Relaxed structures from a DFT study of C on F's site in AlF3 (R-3c)

They can include metastable forms and reference structures, such as a clean host or a free molecule. Learned potentials proposed many of the starting structures, and made any amorphous part.

A periodic cell (Al16CF47, charge -3), relaxed in r2SCAN:
64
Lattice="-4.884 -8.4593 0 -9.768 0 0 -4.884 -2.8198 -8.323" pbc="T T T"
Al -7.351 -7.097 -8.263
Al -12.243 -7.025 -8.284
F -9.817 -9.551 -7.684
Al -14.178 -2.757 -7.567
F -13.725 -4.44 -7.484
F -8.614 -3.869 -7.37
F -14.16 -9.862 -7.291
F -16.055 -8.177 -7.294
F -13.782 -7.309 -7.331
F -11.761 -5.593 -7.259
F -11.017 -3.28 -7.318
F -11.47 -8.036 -7.178
F -6.894 -5.699 -7.227
F -6.167 -3.218 -7.25
F -8.66 -7.541 -7.146
Al -7.264 -4.221 -6.258
Al -14.614 -8.454 -6.249
Al -12.316 -4.083 -6.226
Al -9.256 -9.043 -6.108
C -13.195 -2.328 -5.915
F -7.668 -2.759 -5.269
F -15.557 -9.493 -5.174
F -13.186 -8.747 -5.192
F -15.056 -7.045 -5.211
F -10.292 -6.928 -5.168
F -8.386 -5.174 -5.214
F -5.884 -4.585 -5.187
F -10.743 -9.407 -5.112
F -13.214 -5.31 -5.126
F -10.891 -4.452 -5.118
F -8.266 -8.323 -4.876
Al -17.182 -9.931 -4.357
Al -12.183 -9.837 -4.172
Al -9.859 -5.631 -4.176
Al -14.645 -5.66 -4.144
F -6.394 -5.962 -3.264
F -11.26 -2.583 -3.29
F -8.752 -1.807 -3.203
F -6.909 -8.578 -3.114
F -13.683 -6.759 -3.07
F -8.79 -6.644 -3.092
F -9.411 -4.242 -3.12
F -6.309 -2.489 -3.137
F -11.853 -8.5 -3.008
F -11.275 -5.998 -3.034
F -4.483 -4.285 -3.047
F -3.858 -1.797 -3.049
Al -7.299 -7.086 -2.145
Al -9.856 -2.807 -2.119
Al -4.887 -2.833 -2.065
Al -12.279 -7.09 -1.983
F -5.876 -7.381 -1.308
F -10.312 -1.488 -1.173
F -8.358 -8.108 -1.09
F -7.75 -5.628 -1.079
F -10.866 -3.944 -1.065
F -8.365 -3.209 -1.118
F -5.293 -1.393 -1.079
F -10.782 -7.378 -1.002
F -12.692 -5.664 -0.993
F -5.923 -3.855 -1.035
F -3.514 -3.203 -0.935
F -13.177 -8.153 -0.827
Al -9.709 -8.455 -0.024

A periodic cell (Al16CF47, charge -1, atomic moments summing to 0.9 μB), relaxed in r2SCAN:
64
Lattice="-4.884 -8.4593 0 -9.768 0 0 -4.884 -2.8198 -8.323" pbc="T T T"
Al -14.631 -2.84 -8.318
Al -9.777 -2.837 -8.31
F -13.677 -4.072 -7.47
F -14.246 -9.881 -7.264
F -9.322 -9.869 -7.294
F -16.087 -8.126 -7.282
F -11.18 -8.14 -7.298
F -13.644 -7.419 -7.292
F -8.769 -7.378 -7.317
F -11.765 -5.675 -7.306
F -6.891 -5.645 -7.28
F -8.726 -3.891 -7.281
F -11.201 -3.201 -7.338
F -6.298 -3.162 -7.272
Al -12.282 -4.27 -6.256
Al -14.662 -8.465 -6.219
Al -9.736 -8.458 -6.234
Al -7.304 -4.235 -6.236
F -13.211 -5.534 -5.251
F -10.745 -4.619 -5.256
F -10.761 -9.524 -5.206
F -13.194 -8.791 -5.206
F -8.324 -8.568 -5.158
F -15.116 -7.059 -5.189
F -10.23 -7.043 -5.217
F -8.308 -5.31 -5.196
F -5.877 -4.579 -5.201
C -12.863 -2.821 -5.201
F -7.73 -2.821 -5.203
F -15.628 -9.485 -5.149
Al -12.188 -9.867 -4.169
Al -14.62 -5.644 -4.172
Al -9.777 -5.637 -4.186
Al -7.398 -9.833 -4.15
F -11.772 -8.458 -3.125
F -6.881 -8.427 -3.1
F -13.65 -6.724 -3.091
F -8.758 -6.683 -3.113
F -11.202 -5.977 -3.122
F -6.294 -5.964 -3.107
F -9.362 -4.221 -3.14
F -4.438 -4.232 -3.116
F -6.295 -2.48 -3.136
F -11.2 -2.442 -3.067
F -8.724 -1.751 -3.121
F -3.907 -1.568 -2.933
Al -12.197 -7.051 -2.082
Al -7.316 -7.046 -2.078
Al -9.777 -2.806 -2.093
Al -4.862 -2.802 -2.088
F -10.76 -7.391 -1.057
F -5.891 -3.904 -1.071
F -8.34 -3.182 -1.063
F -10.217 -1.376 -1.093
F -13.207 -8.114 -1.047
F -8.339 -8.1 -1.018
F -5.89 -7.38 -1.014
F -12.611 -5.642 -1.041
F -7.747 -5.641 -1.041
F -10.759 -3.892 -1.023
F -3.438 -3.17 -1.038
F -5.332 -1.448 -0.988
Al -12.198 -4.232 0
Al -7.317 -4.237 -0.004

A periodic cell (Al16CF47, charge +1), relaxed in r2SCAN:
64
Lattice="-4.884 -8.4593 0 -9.768 0 0 -4.884 -2.8198 -8.323" pbc="T T T"
Al -9.77 -11.277 -8.321
Al -14.687 -11.232 -8.251
F -16.085 -8.186 -7.343
F -11.17 -8.135 -7.333
F -13.634 -7.439 -7.268
F -8.747 -7.394 -7.29
F -11.708 -5.672 -7.349
F -6.919 -5.654 -7.299
F -13.641 -3.927 -7.315
F -8.772 -3.902 -7.293
F -6.308 -3.18 -7.273
F -14.168 -9.901 -7.232
F -9.317 -9.904 -7.231
F -11.233 -3.125 -7.165
Al -14.688 -8.533 -6.262
Al -12.236 -4.362 -6.281
Al -7.336 -4.237 -6.257
Al -9.766 -8.45 -6.25
F -13.292 -5.624 -5.399
F -15.73 -9.607 -5.217
F -10.8 -9.501 -5.213
F -8.359 -8.779 -5.161
F -15.28 -7.197 -5.236
F -10.187 -7.044 -5.213
F -8.334 -5.295 -5.211
F -10.823 -4.622 -5.173
F -5.861 -4.617 -5.211
F -7.712 -2.833 -5.191
F -13.288 -8.799 -5.146
C -12.858 -3.102 -4.781
Al -14.7 -5.853 -4.338
Al -12.21 -9.865 -4.167
Al -9.75 -5.653 -4.153
Al -7.351 -9.763 -4.054
F -3.871 -3.753 -3.841
F -13.629 -6.602 -3.153
F -6.194 -2.486 -3.168
F -11.791 -8.466 -3.102
F -6.806 -8.377 -3.097
F -8.697 -6.704 -3.146
F -11.169 -6.01 -3.105
F -6.221 -5.908 -3.105
F -9.359 -4.231 -3.117
F -11.198 -2.44 -3.067
F -8.7 -1.786 -3.086
F -3.902 -1.474 -2.873
Al -12.205 -7.042 -2.072
Al -9.751 -2.823 -2.058
Al -7.313 -7.019 -2.049
Al -4.931 -2.583 -1.933
F -13.253 -8.094 -1.07
F -12.662 -5.616 -1.08
F -7.759 -5.611 -1.071
F -5.866 -3.879 -1.135
F -3.489 -3.183 -1.112
F -8.379 -8.089 -1.03
F -10.811 -7.353 -0.972
F -5.908 -7.356 -0.991
F -10.784 -3.882 -1.034
F -8.329 -3.16 -1.012
F -10.187 -1.396 -1.046
F -5.489 -1.338 -0.896
Al -7.322 -4.254 -0.014
Al -12.209 -4.248 -0.013

A periodic cell (Al16CF47, charge +3), relaxed in r2SCAN:
64
Lattice="-4.884 -8.4593 0 -9.768 0 0 -4.884 -2.8198 -8.323" pbc="T T T"
Al -7.335 -7.035 -8.305
F -11.572 -5.665 -7.437
F -14.177 -9.754 -7.345
F -11.231 -8.137 -7.289
F -8.751 -7.441 -7.269
F -6.965 -5.641 -7.25
F -13.857 -4.056 -7.322
F -8.776 -3.82 -7.252
F -6.355 -3.139 -7.304
F -11.187 -2.864 -7.296
F -16.021 -8.1 -7.205
F -13.526 -7.069 -7.225
F -9.337 -9.933 -7.128
Al -12.684 -4.855 -6.452
Al -14.481 -8.267 -6.386
Al -9.795 -8.429 -6.217
Al -7.317 -4.224 -6.225
C -11.475 -3.341 -5.994
F -12.079 -2.122 -5.482
F -10.232 -6.892 -5.256
F -5.834 -4.671 -5.251
F -10.345 -3.443 -5.341
F -13.328 -8.868 -5.217
F -7.66 -2.832 -5.171
F -10.801 -9.422 -5.128
F -15.099 -7.168 -5.111
F -8.4 -5.248 -5.144
F -8.361 -8.643 -5.036
F -13.188 -5.576 -5.037
Al -7.343 -1.42 -4.124
Al -9.642 -5.783 -3.991
Al -4.965 -5.69 -4.04
Al -7.485 -9.661 -3.878
F -11.216 -5.994 -3.183
F -4.448 -4.175 -3.211
F -8.825 -1.792 -3.175
F -11.899 -8.448 -3.101
F -6.685 -8.352 -3.114
F -6.427 -5.858 -3.08
F -9.453 -4.265 -3.098
F -11.293 -2.394 -3.148
F -4.007 -1.685 -3.078
F -8.714 -6.873 -3.039
F -6.359 -2.468 -3.042
F -13.745 -6.696 -2.947
Al -9.79 -2.786 -2.064
Al -4.919 -2.85 -2.05
Al -12.217 -7.058 -2.036
Al -7.241 -7.006 -2.008
F -8.141 -8.22 -1.061
F -10.668 -7.415 -1.114
F -5.835 -4.046 -1.119
F -8.291 -3.154 -1.076
F -3.461 -3.18 -1.061
F -10.209 -1.312 -1.114
F -5.821 -7.211 -0.985
F -7.878 -5.678 -0.989
F -12.524 -5.649 -0.993
F -10.763 -3.818 -0.982
F -5.296 -1.43 -0.953
F -13.163 -8.111 -0.892
Al -9.592 -8.415 -0.109
Al -7.244 -4.283 -0.13
Al -4.934 -8.394 -0.004

A periodic cell (Al16CF47, charge -2, atomic moments summing to 0.4 μB), relaxed in r2SCAN:
64
Lattice="-4.884 -8.4593 0 -9.768 0 0 -4.884 -2.8198 -8.323" pbc="T T T"
F -9.474 -9.469 -7.476
F -13.678 -4.484 -7.497
F -8.589 -3.845 -7.352
Al -14.08 -2.752 -7.399
F -14.223 -9.865 -7.307
F -16.139 -8.101 -7.284
F -13.711 -7.372 -7.319
F -8.825 -7.153 -7.291
F -11.693 -5.721 -7.281
F -6.839 -5.618 -7.285
F -11.052 -3.333 -7.322
F -11.322 -8.053 -7.225
F -6.076 -3.125 -7.13
Al -14.682 -8.463 -6.265
Al -9.818 -8.286 -6.236
Al -12.235 -4.34 -6.216
Al -7.23 -4.207 -6.245
C -13.07 -2.69 -5.723
F -15.674 -9.524 -5.266
F -10.802 -9.398 -5.161
F -13.231 -8.776 -5.218
F -8.383 -8.467 -5.21
F -15.096 -7.083 -5.192
F -10.303 -6.946 -5.178
F -8.345 -5.235 -5.217
F -5.849 -4.617 -5.179
F -7.689 -2.787 -5.235
F -13.165 -5.537 -5.136
F -10.788 -4.577 -5.144
Al -7.491 -9.938 -4.381
Al -12.231 -9.844 -4.158
Al -14.629 -5.703 -4.129
Al -9.791 -5.612 -4.109
F -11.287 -2.542 -3.262
F -6.988 -8.51 -3.229
F -6.353 -5.968 -3.188
F -8.798 -1.77 -3.2
F -8.762 -6.685 -3.131
F -4.45 -4.265 -3.116
F -9.386 -4.214 -3.109
F -6.34 -2.493 -3.149
F -3.958 -1.716 -3.136
F -11.883 -8.498 -3.003
F -13.699 -6.774 -3
F -11.238 -6.037 -3.043
Al -7.277 -7.118 -2.116
Al -9.884 -2.76 -2.119
Al -4.889 -2.825 -2.12
Al -12.284 -7.089 -1.936
F -10.346 -1.458 -1.157
F -8.379 -8.129 -1.107
F -5.924 -7.342 -1.134
F -7.785 -5.644 -1.071
F -10.817 -3.942 -1.069
F -5.898 -3.899 -1.073
F -8.353 -3.188 -1.132
F -3.446 -3.13 -1.082
F -5.304 -1.431 -1.069
F -10.787 -7.391 -0.989
F -12.686 -5.615 -0.989
F -13.152 -8.107 -0.707
Al -7.377 -4.226 -0.054
Al -2.464 -4.176 -0.001
Al -4.841 -0.027 -0.02

A periodic cell (Al16CF47, atomic moments summing to 0.5 μB), relaxed in r2SCAN:
64
Lattice="-4.884 -8.4593 0 -9.768 0 0 -4.884 -2.8198 -8.323" pbc="T T T"
Al -9.774 -2.824 -8.315
F -13.654 -4.044 -7.432
F -14.252 -9.875 -7.265
F -11.174 -8.176 -7.324
F -16.078 -8.116 -7.282
F -13.621 -7.399 -7.275
F -8.767 -7.415 -7.311
F -11.714 -5.705 -7.33
F -6.913 -5.643 -7.283
F -8.754 -3.883 -7.275
F -11.228 -3.176 -7.309
F -6.299 -3.171 -7.279
F -9.27 -9.949 -7.195
Al -12.236 -4.34 -6.322
Al -14.654 -8.454 -6.229
Al -9.758 -8.463 -6.239
Al -7.322 -4.233 -6.241
F -15.668 -9.491 -5.172
F -10.767 -9.526 -5.197
F -13.212 -8.795 -5.201
F -8.327 -8.66 -5.162
F -15.102 -7.055 -5.182
F -10.216 -7.048 -5.222
F -13.216 -5.443 -5.249
F -8.328 -5.304 -5.201
F -10.787 -4.613 -5.233
F -5.884 -4.577 -5.208
C -12.794 -2.822 -5.202
F -7.733 -2.821 -5.204
Al -12.206 -9.869 -4.165
Al -14.642 -5.64 -4.167
Al -9.771 -5.648 -4.175
Al -7.351 -9.762 -4.085
F -4.386 -4.154 -3.211
F -11.795 -8.46 -3.121
F -6.83 -8.398 -3.076
F -13.648 -6.689 -3.099
F -8.736 -6.703 -3.129
F -11.195 -5.987 -3.123
F -6.288 -5.927 -3.079
F -9.369 -4.226 -3.138
F -11.228 -2.467 -3.097
F -6.296 -2.472 -3.13
F -8.752 -1.76 -3.129
F -3.884 -1.596 -2.972
Al -12.204 -7.05 -2.082
Al -7.314 -7.021 -2.056
Al -9.775 -2.819 -2.089
Al -4.876 -2.799 -2.077
F -5.891 -3.938 -1.105
F -8.335 -3.175 -1.054
F -10.222 -1.383 -1.094
F -13.224 -8.108 -1.043
F -8.334 -8.108 -1.027
F -10.77 -7.396 -1.049
F -5.888 -7.345 -0.981
F -12.615 -5.641 -1.042
F -7.795 -5.642 -1.04
F -10.769 -3.886 -1.031
F -3.456 -3.176 -1.04
F -5.337 -1.44 -0.988
Al -7.315 -4.261 -0.027
Al -12.204 -4.234 -0.001
Al -9.761 -0.023 -0.006

A periodic cell (Al16CF47, charge +2, atomic moments summing to 0.6 μB), relaxed in r2SCAN:
64
Lattice="-4.884 -8.4593 0 -9.768 0 0 -4.884 -2.8198 -8.323" pbc="T T T"
Al -7.337 -7.062 -8.317
F -11.652 -5.641 -7.401
F -14.275 -9.886 -7.337
F -11.204 -8.137 -7.293
F -8.748 -7.467 -7.265
F -7.003 -5.623 -7.305
F -6.357 -3.2 -7.302
F -16.761 -10.438 -7.207
F -9.397 -9.958 -7.189
F -16.032 -8.054 -7.244
F -13.588 -7.335 -7.237
F -13.613 -3.969 -7.182
F -8.882 -3.833 -7.22
Al -9.8 -8.474 -6.223
Al -14.609 -8.428 -6.249
Al -12.276 -4.642 -6.177
Al -7.351 -4.256 -6.216
C -12.157 -2.558 -6.129
F -15.665 -9.617 -5.193
F -10.785 -9.524 -5.162
F -13.233 -8.852 -5.221
F -8.314 -8.825 -5.162
F -10.2 -7.061 -5.193
F -8.369 -5.318 -5.189
F -10.832 -4.625 -5.188
F -5.87 -4.641 -5.248
F -7.724 -2.853 -5.181
F -15.108 -7.129 -5.11
F -13.235 -5.516 -5.112
Al -9.753 -5.698 -4.109
Al -4.952 -5.684 -4.099
Al -7.339 -1.438 -4.143
Al -7.279 -9.687 -4
F -4.433 -4.207 -3.204
F -11.245 -2.493 -3.167
F -11.856 -8.479 -3.105
F -6.714 -8.336 -3.107
F -8.73 -6.776 -3.095
F -11.205 -6.032 -3.097
F -6.384 -5.837 -3.086
F -9.378 -4.267 -3.109
F -6.309 -2.472 -3.089
F -8.791 -1.789 -3.133
F -3.847 -1.753 -3.148
F -13.724 -6.715 -3.006
Al -12.235 -7.088 -2.059
Al -7.256 -6.973 -2.071
Al -4.886 -2.859 -2.092
Al -9.776 -2.848 -2.078
F -8.12 -8.223 -1.111
F -10.723 -7.493 -1.056
F -5.892 -3.967 -1.095
F -3.473 -3.211 -1.062
F -13.205 -8.171 -0.959
F -5.839 -7.302 -1.013
F -12.573 -5.707 -0.975
F -7.839 -5.695 -0.992
F -10.799 -3.878 -1.037
F -8.337 -3.188 -1.037
F -10.196 -1.415 -1.045
F -5.265 -1.426 -0.986
Al -9.524 -8.432 -0.171
Al -7.312 -4.282 -0.055
Al -0.05 -0.016 -0.005

A periodic cell (Al16CF47, charge +3), relaxed in r2SCAN:
64
Lattice="-4.884 -8.4593 0 -9.768 0 0 -4.884 -2.8198 -8.323" pbc="T T T"
F -8.886 -7.418 -7.49
F -13.636 -7.206 -7.37
F -13.802 -4.017 -7.398
F -6.371 -3.187 -7.393
F -14.333 -9.819 -7.342
F -11.332 -8.217 -7.343
F -11.625 -5.709 -7.291
F -7.026 -5.662 -7.326
F -11.282 -3.24 -7.275
F -9.341 -9.957 -7.198
F -16.117 -8.1 -7.246
F -8.831 -3.853 -7.243
Al -12.398 -4.368 -6.525
Al -9.865 -8.431 -6.393
Al -14.556 -8.316 -6.423
Al -7.346 -4.233 -6.302
F -8.332 -8.523 -5.39
F -13.304 -8.856 -5.288
F -10.23 -6.936 -5.32
F -13.178 -5.374 -5.3
F -5.902 -4.671 -5.311
F -7.675 -2.825 -5.256
F -10.752 -9.429 -5.179
F -15.106 -7.168 -5.166
F -8.432 -5.263 -5.202
F -10.538 -2.011 -5.164
F -12.449 -3.123 -5.118
C -11.621 -2.134 -4.413
Al -12.232 -9.884 -4.209
Al -4.906 -5.641 -4.191
Al -9.601 -5.858 -4.047
Al -7.88 -9.054 -3.862
F -4.482 -4.143 -3.272
F -11.245 -2.907 -3.308
F -11.892 -8.472 -3.171
F -8.627 -7.119 -3.24
F -11.126 -6.032 -3.202
F -8.838 -1.851 -3.224
F -13.654 -6.647 -3.135
F -6.367 -5.919 -3.122
F -9.291 -4.388 -3.071
F -6.394 -2.49 -3.107
F -4.143 -1.52 -3.068
F -6.639 -8.371 -2.923
Al -12.233 -7.076 -2.112
Al -4.962 -2.857 -2.089
Al -9.637 -2.876 -2.027
Al -7.213 -6.953 -1.923
F -3.424 -3.158 -1.204
F -10.227 -1.387 -1.197
F -10.771 -7.47 -1.121
F -12.542 -5.642 -1.106
F -7.904 -5.577 -1.101
F -5.859 -4.027 -1.095
F -13.241 -8.118 -1.038
F -8.287 -8.099 -1.019
F -10.726 -3.862 -1.039
F -8.198 -3.051 -1.048
F -5.343 -1.494 -0.966
F -5.819 -7.182 -0.929
Al -4.931 -8.45 -0.057
Al -7.279 -4.231 -0.071
Al -2.48 -4.224 -0.073
Al -4.908 -0.025 -0.025

A periodic cell (Al16CF47, charge +3), relaxed in r2SCAN:
64
Lattice="-4.884 -8.4593 0 -9.768 0 0 -4.884 -2.8198 -8.323" pbc="T T T"
Al -7.337 -7.024 -8.299
F -11.184 -8.169 -7.351
F -11.486 -5.763 -7.436
F -14.299 -9.905 -7.311
F -16.061 -8.063 -7.273
F -6.991 -5.579 -7.293
F -6.361 -3.094 -7.307
F -9.356 -9.937 -7.221
F -13.557 -7.377 -7.209
F -8.774 -7.387 -7.206
F -13.692 -3.938 -7.164
F -8.866 -3.845 -7.191
F -11.985 -2.677 -7.073
C -12.491 -3.766 -6.675
Al -9.778 -8.489 -6.268
Al -14.674 -8.465 -6.239
Al -7.318 -4.211 -6.203
Al -11.636 -5.444 -5.771
F -15.784 -9.607 -5.256
F -10.457 -6.747 -5.287
F -5.79 -4.615 -5.304
F -10.817 -9.376 -5.167
F -13.299 -8.853 -5.18
F -8.374 -8.814 -5.137
F -15.151 -7.123 -5.119
F -13.138 -5.723 -5.084
F -8.297 -5.297 -5.102
F -7.687 -2.826 -5.145
F -10.604 -4.386 -4.906
Al -12.231 -9.835 -4.121
Al -4.944 -5.689 -4.117
Al -7.238 -9.639 -3.991
Al -9.595 -5.531 -3.901
F -4.41 -4.201 -3.253
F -6.436 -5.8 -3.152
F -11.847 -8.381 -3.117
F -6.69 -8.296 -3.078
F -8.772 -6.859 -3.136
F -11.169 -2.424 -3.137
F -6.261 -2.386 -3.12
F -3.783 -1.767 -3.149
F -13.745 -6.682 -2.959
F -11.141 -5.944 -3.036
F -8.746 -1.715 -3.042
F -9.171 -4.192 -2.895
Al -7.305 -6.927 -2.11
Al -4.875 -2.856 -2.12
Al -12.239 -7.042 -2.019
Al -9.761 -2.736 -1.991
F -5.968 -3.987 -1.213
F -8.133 -8.165 -1.089
F -5.887 -7.072 -1.051
F -7.956 -5.647 -1.069
F -13.277 -8.135 -0.965
F -10.791 -7.503 -0.977
F -12.603 -5.667 -0.951
F -10.804 -3.809 -1.021
F -3.509 -3.223 -1.044
F -5.249 -1.423 -0.986
F -10.265 -1.294 -1.016
F -8.358 -3.036 -0.871
Al -9.538 -8.436 -0.137
Al -5.075 -8.267 -0.122
Al -7.344 -4.307 -0.107

A periodic cell (Al16CF47, charge +2, atomic moments summing to 0.6 μB), relaxed in r2SCAN:
64
Lattice="-4.884 -8.4593 0 -9.768 0 0 -4.884 -2.8198 -8.323" pbc="T T T"
F -11.279 -2.827 -7.572
F -14.19 -9.804 -7.363
F -11.389 -5.694 -7.375
F -11.172 -8.166 -7.314
F -16.049 -8.055 -7.304
F -8.754 -7.474 -7.266
F -7.087 -5.58 -7.293
F -6.479 -3.152 -7.337
F -9.372 -9.995 -7.168
F -13.549 -7.304 -7.181
F -13.914 -4.117 -7.115
F -9.225 -3.927 -7.121
Al -11.093 -4.213 -6.586
Al -14.649 -8.422 -6.261
Al -9.778 -8.486 -6.211
Al -7.381 -4.228 -6.192
C -13.02 -4.099 -6.032
F -15.726 -9.6 -5.274
F -13.329 -5.279 -5.323
F -10.827 -9.487 -5.173
F -8.324 -8.902 -5.175
F -13.303 -8.815 -5.166
F -15.137 -7.041 -5.173
F -10.147 -7.017 -5.202
F -5.926 -4.551 -5.214
F -7.82 -2.81 -5.222
F -8.312 -5.314 -5.109
F -10.573 -4.424 -4.999
Al -12.252 -9.86 -4.152
Al -5.032 -5.641 -4.105
Al -7.231 -9.695 -4.028
Al -9.72 -5.697 -4.024
F -11.29 -5.967 -3.216
F -4.456 -4.221 -3.196
F -11.171 -2.474 -3.178
F -6.303 -2.461 -3.162
F -3.795 -1.802 -3.184
F -11.88 -8.451 -3.102
F -6.757 -8.347 -3.064
F -8.778 -6.837 -3.057
F -13.731 -6.685 -3.137
F -6.444 -5.864 -3.089
F -8.763 -1.804 -3.095
F -9.295 -4.323 -2.935
Al -12.281 -7.018 -2.116
Al -4.894 -2.821 -2.127
Al -7.325 -6.98 -2.025
Al -9.748 -2.83 -2.025
F -10.705 -7.247 -1.238
F -5.935 -3.935 -1.159
F -12.653 -5.626 -1.06
F -5.283 -1.335 -1.112
F -8.215 -8.187 -1.018
F -13.255 -8.092 -0.981
F -5.88 -7.229 -1.014
F -7.856 -5.639 -0.991
F -10.829 -3.81 -1.01
F -3.525 -3.169 -1.038
F -10.203 -1.355 -1.038
F -8.329 -3.094 -0.917
Al -9.751 -8.277 -0.204
Al -5 -8.388 -0.028
Al -7.289 -4.257 -0.012
Al -2.489 -4.224 -0.006

A periodic cell (Al16CF47, charge +2, atomic moments summing to 0.6 μB), relaxed in r2SCAN:
64
Lattice="-4.884 -8.4593 0 -9.768 0 0 -4.884 -2.8198 -8.323" pbc="T T T"
F -8.89 -7.348 -7.468
F -11.351 -8.207 -7.351
F -13.643 -7.174 -7.356
F -11.636 -5.704 -7.357
F -9.358 -9.86 -7.273
F -14.277 -9.767 -7.347
F -6.974 -5.634 -7.337
F -13.593 -3.852 -7.261
F -8.779 -3.815 -7.271
F -6.296 -3.192 -7.327
F -16.113 -8.084 -7.22
F -11.238 -3.116 -7.238
Al -9.887 -8.392 -6.394
Al -14.545 -8.293 -6.402
Al -12.142 -4.373 -6.379
Al -7.335 -4.224 -6.279
F -8.346 -8.506 -5.41
F -13.267 -8.81 -5.282
F -10.267 -7.001 -5.309
F -5.904 -4.628 -5.269
F -10.75 -9.472 -5.202
F -15.072 -7.117 -5.166
F -8.357 -5.299 -5.243
F -13.202 -5.207 -5.231
F -10.8 -4.555 -5.22
F -7.7 -2.808 -5.234
F -10.45 -1.912 -5.114
C -11.592 -2.209 -4.494
Al -12.23 -9.864 -4.195
Al -9.758 -5.66 -4.199
Al -4.891 -5.592 -4.171
Al -7.896 -9.252 -3.99
F -11.23 -2.84 -3.279
F -11.857 -8.449 -3.172
F -8.703 -6.855 -3.24
F -4.469 -4.096 -3.233
F -8.827 -1.768 -3.184
F -13.635 -6.619 -3.14
F -11.15 -6.004 -3.141
F -6.319 -5.909 -3.101
F -9.27 -4.294 -3.095
F -6.409 -2.478 -3.085
F -6.792 -8.372 -3.043
F -4.181 -1.503 -3.046
Al -12.217 -7.041 -2.111
Al -4.976 -2.831 -2.053
Al -7.313 -6.941 -2.015
Al -9.645 -2.864 -2.046
F -3.428 -3.119 -1.175
F -13.25 -8.094 -1.071
F -8.348 -8.092 -1.066
F -10.796 -7.437 -1.079
F -12.58 -5.622 -1.069
F -7.9 -5.571 -1.087
F -5.857 -4.026 -1.09
F -8.207 -3.05 -1.068
F -10.188 -1.411 -1.116
F -5.914 -7.308 -0.987
F -10.732 -3.866 -1.043
F -5.367 -1.474 -0.931
Al -7.302 -4.221 -0.084
Al -2.474 -4.201 -0.059
Al -14.651 -8.45 -0.024
Al -9.79 -8.442 -0.01

A periodic cell (Al16CF47, charge +1), relaxed in r2SCAN:
64
Lattice="-4.884 -8.4593 0 -9.768 0 0 -4.884 -2.8198 -8.323" pbc="T T T"
Al -12.157 -7.078 -8.292
Al -14.62 -2.837 -8.289
Al -9.776 -2.823 -8.283
F -8.84 -7.377 -7.389
F -11.258 -8.23 -7.3
F -16.095 -8.084 -7.303
F -13.644 -7.365 -7.301
F -11.72 -5.704 -7.258
F -6.922 -5.647 -7.314
F -8.755 -3.893 -7.253
F -6.291 -3.199 -7.291
F -14.264 -9.861 -7.249
F -9.312 -9.897 -7.217
F -13.605 -3.9 -7.225
F -11.21 -3.156 -7.232
Al -14.661 -8.426 -6.254
Al -9.826 -8.441 -6.301
Al -12.147 -4.322 -6.214
Al -7.313 -4.255 -6.239
F -8.341 -8.564 -5.301
F -10.6 -4.689 -5.309
F -10.751 -9.53 -5.173
F -15.713 -9.437 -5.15
F -13.232 -8.804 -5.213
F -10.225 -7.077 -5.226
F -15.091 -7.046 -5.19
F -13.191 -5.392 -5.192
F -8.25 -5.365 -5.165
F -5.863 -4.584 -5.223
F -7.727 -2.837 -5.204
C -12.248 -2.961 -4.658
Al -7.5 -9.518 -4.189
Al -9.707 -5.712 -4.165
Al -4.882 -5.643 -4.152
Al -7.347 -1.417 -4.183
F -11.75 -3.498 -3.538
F -4.487 -4.145 -3.191
F -8.889 -1.82 -3.193
F -11.861 -8.5 -3.104
F -8.699 -6.782 -3.124
F -13.639 -6.676 -3.085
F -11.141 -6.051 -3.134
F -6.297 -5.987 -3.084
F -9.339 -4.254 -3.085
F -6.389 -2.474 -3.075
F -3.98 -1.564 -3.102
F -6.822 -8.493 -2.981
Al -12.197 -7.062 -2.074
Al -4.923 -2.785 -2.07
Al -7.299 -7.021 -1.998
Al -9.567 -2.886 -1.961
F -12.591 -5.617 -1.076
F -7.782 -5.594 -1.053
F -10.767 -3.832 -1.094
F -3.424 -3.126 -1.125
F -10.153 -1.436 -1.091
F -13.212 -8.116 -1.007
F -8.329 -8.097 -0.989
F -10.776 -7.412 -1.029
F -5.876 -7.368 -0.968
F -5.839 -3.938 -1.022
F -8.18 -3.094 -0.986
F -5.327 -1.427 -0.98
Al -2.468 -4.213 -0.032

A periodic cell (Al16CF47, charge +1), relaxed in r2SCAN:
64
Lattice="-4.884 -8.4593 0 -9.768 0 0 -4.884 -2.8198 -8.323" pbc="T T T"
Al -14.63 -11.26 -8.305
Al -9.756 -11.252 -8.29
Al -12.264 -7.07 -8.25
Al -17.068 -7.027 -8.308
F -14.174 -9.807 -7.331
F -8.773 -7.345 -7.309
F -11.727 -5.662 -7.277
F -6.928 -5.611 -7.291
F -13.615 -3.937 -7.342
F -11.17 -3.163 -7.278
F -9.309 -9.842 -7.212
F -16.079 -8.099 -7.245
F -11.243 -8.134 -7.225
F -13.689 -7.269 -7.231
F -8.737 -3.838 -7.249
F -6.269 -3.158 -7.219
Al -14.596 -8.428 -6.262
Al -12.197 -4.279 -6.262
Al -9.76 -8.385 -6.224
Al -7.316 -4.218 -6.21
F -15.511 -9.596 -5.261
F -13.179 -8.766 -5.206
F -8.27 -8.662 -5.152
F -10.178 -6.98 -5.201
F -13.238 -5.361 -5.185
F -8.359 -5.253 -5.184
F -5.934 -4.684 -5.162
F -10.795 -4.534 -5.158
F -10.762 -9.395 -5.141
F -15.105 -7.134 -5.108
C -12.877 -2.757 -5.081
F -7.656 -2.794 -5.148
F -4.413 -2.79 -5.003
Al -16.855 -9.681 -4.205
Al -12.179 -9.818 -4.14
Al -14.661 -5.69 -4.126
Al -9.768 -5.599 -4.128
F -11.786 -8.443 -3.067
F -6.895 -8.41 -3.057
F -13.64 -6.704 -3.074
F -8.741 -6.667 -3.092
F -11.19 -5.959 -3.086
F -9.358 -4.182 -3.096
F -11.201 -2.375 -3.062
F -6.173 -2.417 -3.095
F -8.714 -1.741 -3.106
F -6.308 -5.95 -3.032
F -4.453 -4.23 -3.05
Al -12.196 -7.025 -2.045
Al -7.344 -6.991 -2.004
Al -9.737 -2.782 -2.041
Al -5.007 -2.985 -1.904
F -8.331 -8.146 -1.051
F -3.439 -3.124 -1.105
F -5.231 -1.445 -1.059
F -13.222 -8.066 -1.002
F -10.762 -7.393 -1.021
F -5.92 -7.343 -0.957
F -12.611 -5.601 -1.021
F -7.846 -5.639 -0.955
F -5.93 -4.051 -0.959
F -10.761 -3.85 -1.019
F -8.294 -3.142 -1.021
F -10.175 -1.36 -1.04
